Relaxed structures: YVO4

Films of YVO4 with (110) faces were cut to different thicknesses. Each has the bulk's composition, and bare surfaces. The in-plane lattice was held at the bulk's, and all atoms relaxed.

The (110) surface of YVO4 (I41/amd), 10.0 Å film, relaxed in PBEsol (VASP):
24
Lattice="5.9193 0.0006 0 -2.6242 5.3058 0 0 0 22.3859" pbc="T T F"
O 1.292 0.677 6.449
O 2.004 4.63 6.449
V 0 0 7.321
Y 1.648 2.653 7.541
O -0.312 1.437 8.278
O 3.607 3.869 8.278
O 2.728 1.432 9.037
O 0.567 3.875 9.037
Y -1.312 2.653 9.896
V 2.96 0 9.957
O 4.314 0.441 10.888
O -1.019 4.865 10.888
O 0.293 2.212 11.498
O 3.002 3.094 11.498
V 1.648 2.653 12.429
Y 0 0 12.49
O 1.88 1.222 13.349
O 1.416 4.085 13.349
O 4.919 1.217 14.107
O -1.624 4.09 14.107
Y 2.96 0 14.845
V -1.312 2.653 15.065
O 3.316 1.977 15.937
O -0.021 3.329 15.937
